Tetragonal Ir4Au5Ni from first principles

This crystal was built from Ir4Rh5Ni (P4/mmm) by replacing Rh by Au.

Method
The geometry is from r2SCAN (VASP, 450 eV cutoff) under symmetry constraints. Single-point runs followed with BEEF-vdW (VASP). Values from PBEsol (VASP) and the machine-learned potential SevenNet-0 follow a separate relaxation.

Computing times, on virtual CPUs of a shared Intel Xeon server
Method | k-points | One run
r2SCAN (VASP) | 11×11×2 | not given
r2SCAN (GPAW) | 11×11×2 | 11 min on 8 CPUs
PBEsol (VASP) | 11×11×2 | not given
BEEF-vdW (VASP) | 11×11×2 | not given
SevenNet-0 | n/a | under 1 s on 1 CPU
One run is the wall time to compute the 10-atom cell from scratch, at fixed geometry with those k-points, plus any analysis of its bands, orbitals and charges, which differs between methods.

r2SCAN tends to overstate a metal's moments. BEEF-vdW is a GGA with nonlocal correlation for dispersion forces, fitted with surface chemistry in mind. The density of states is a broadened average over interpolated bands, and can be 20% or more from the value at the Fermi level itself. The spins were started parallel, and another order may lie lower.

Structure
data_Ir4Au5Ni
_symmetry_space_group_name_H-M 'P4/mmm'
_symmetry_Int_Tables_number 123
_cell_length_a 2.806
_cell_length_b 2.806
_cell_length_c 19.731
_cell_angle_alpha 90
_cell_angle_beta 90
_cell_angle_gamma 90
loop_
_atom_site_label
_atom_site_fract_x
_atom_site_fract_y
_atom_site_fract_z
Ni1 0 0 0
Au1 0.5 0.5 0.5
Au2 0.5 0.5 0.0901
Au3 0.5 0.5 0.2953
Ir1 0 0 0.1931
Ir2 0 0 0.3976

Properties
Property | Method and value
Formation energy (eV/atom) | r2SCAN gives 0.450, PBEsol gives 0.426, SevenNet-0 gives 0.415
Spin moment per atom (μB) | r2SCAN gives 0.45, PBEsol gives 0.03, BEEF-vdW gives 0.25
Volume per atom (Å³) | r2SCAN gives 15.53, PBEsol gives 15.06, SevenNet-0 gives 15.69
Bulk modulus (GPa) | SevenNet-0 gives 198
Density of states at E_F (states/eV per atom) | r2SCAN gives 1.02, PBEsol gives 1.46, BEEF-vdW gives 1.40

It has no band gap in r2SCAN.

Stability
At 0 K, SevenNet-0 finds it unstable, with imaginary vibration in a supercell of 40 atoms (down to 60i cm⁻¹). In r2SCAN it is unstable against its elements.